Computed properties of KHSe (I4mm)

KHSe was built from CsHSe (I4mm) by replacing Cs by K.

Method
Structure relaxed by r2SCAN+rVV10 in the program VASP. Also run on that structure: the hybrid HSE06 (VASP). Relaxed separately: rev-vdW-DF2 (Quantum ESPRESSO).

Computing times, on virtual CPUs of a shared Intel Xeon server
Method | k-points | One run
r2SCAN+rVV10 (VASP) | 8×8×8 | not given
rev-vdW-DF2 (Quantum ESPRESSO) | 8×8×8 | 3.6 min on 2 CPUs
TM (VASP) | 8×8×8 | not given
GLLB-SC (GPAW) | 8×8×8 | not given
HSEsol (VASP) | 5×5×5 | not given
HSE06 (VASP) | 5×5×5 | not given
RPA@r2SCAN (VASP) | n/a | not given
HSE06+BSE (VASP) | 9×9×9 | not given
One run is the wall time to compute the 3-atom cell from scratch, at fixed geometry with those k-points, plus any analysis of its bands, orbitals and charges, which differs between methods. The time of a method with +BSE in its name includes its semilocal bands and screening, but not the run whose gap it borrows. The RPA's time for a cell covers about twenty starts of its program, on the primitive cell and several k-meshes, which count as one run.

A machine-learned potential finds that this structure, once disturbed, distorts and gains at least 55 meV per atom.

Properties
Band gap (eV): r2SCAN+rVV10 gives 2.75, HSE06 gives 3.42, rev-vdW-DF2 gives 2.15
Formation energy (eV/atom): r2SCAN+rVV10 gives −0.763, rev-vdW-DF2 gives −0.658
Volume per atom (Å³): r2SCAN+rVV10 gives 27.29, rev-vdW-DF2 gives 27.48
Harmonic-mean electron mass (m_e): r2SCAN+rVV10 gives 0.397, rev-vdW-DF2 gives 0.377
Harmonic-mean hole mass (m_e): r2SCAN+rVV10 gives 0.97, rev-vdW-DF2 gives 0.90
Highest TO phonon at Γ (cm⁻¹): rev-vdW-DF2 gives 2318

In r2SCAN+rVV10 the gap is direct; the valence edge is mainly Se p; the conduction edge is mainly Se s and Se p. GLLB-SC in the program GPAW disagrees on the band gap, giving 5.12 eV. LDA in the program GPAW disagrees on the volume per atom, giving 25.02 Å³. Excitons were added by the Bethe-Salpeter equation (HSE06+BSE, in VASP), on r2SCAN bands moved rigidly to the gap of HSE06. In tests, such excitons' binding energies lay 10 to 90% above those of published calculations. The ions are held still. In a polar crystal their screening weakens the real binding, at times severalfold if it is well under 1 eV. HSE06's gap is often 1 to 3 eV too narrow in a wide-gap crystal, and about 1 eV in a thin film, which puts the excitons too low by as much, and an index up to 15% too high. In HSE06+BSE, the lowest direct exciton's binding energy is 0.95 eV and the lowest bright exciton's energy is 2.47 eV. The binding energy counts from the smallest direct gap, and that exciton is bright.

Stability
At 0 K, rev-vdW-DF2 finds it unstable, with imaginary vibration at the zone centre (down to 165i cm⁻¹). The RPA's numerical error is about 5 meV per atom in a crystal with a clear gap and 15 in one without, or at times three times that, so it doesn't resolve smaller differences. In RPA@r2SCAN (VASP), at the r2SCAN+rVV10 geometry, this crystal's formation energy from the elements is −0.767 eV/atom.

Structure
Tetragonal, I4mm (No. 107), with a = 4.668 Å, c = 7.514 Å
H 2a (0, 0, 0.382)
Se 2a (0, 0, 0.577)
K 2a (0, 0, 0.007)